Crystal record: Si6C3SnGe2 (Fmm2)

Si6C3SnGe2 was built from Si2CSn (Fmm2; itself made from Si by substitution) by replacing 66.7% of the Sn by Ge in an ordered pattern.

Method
The geometry is from r2SCAN (our DFT code, 500 eV cutoff) under symmetry constraints. Values from the machine-learned potential PET-MAD-S 1.6 follow a separate relaxation.

Computing times, on virtual CPUs of a shared Intel Xeon server
Method | k-points | One run
r2SCAN (our DFT code) | 5×5×5 | 7.5 min on 4 CPUs
rSCAN (VASP) | 5×5×5 | not given
HSE06 (our DFT code) | 3×3×3 | 2.7 min on 2 CPUs
PET-MAD-S 1.6 | n/a | 1 s on 1 CPU
One run is the wall time to compute the 12-atom cell from scratch, at fixed geometry with those k-points, plus any analysis of its bands, orbitals and charges, which differs between methods. Semilocal runs correct the energies, forces and stresses of HSE06 (our DFT code) for a coarse k-mesh, and a single run's time leaves them out.

The formation energy's elemental references include diamond-cubic C.

Structure
data_Si6C3SnGe2
_symmetry_space_group_name_H-M 'Fmm2'
_symmetry_Int_Tables_number 42
_cell_length_a 8.891
_cell_length_b 10.68
_cell_length_c 8.625
_cell_angle_alpha 90
_cell_angle_beta 90
_cell_angle_gamma 90
loop_
_atom_site_label
_atom_site_fract_x
_atom_site_fract_y
_atom_site_fract_z
C1 0 0 0.4989
C2 0 0.1812 0.008
Si1 0.3251 0 0.1336
Si2 0.1661 0.1693 0.1489
Ge1 0 0.1617 0.3738
Sn1 0 0 0.8749

Stability
At 0 K, r2SCAN finds no imaginary vibration at the zone centre. In r2SCAN it is unstable against its elements.

Properties
Property | r2SCAN | PET-MAD-S 1.6
Formation energy (eV/atom) | 0.366 | 0.384
Volume per atom (Å³) | 17.06 | 17.01
Bulk modulus (GPa) | n/a | 107

It has no band gap in r2SCAN.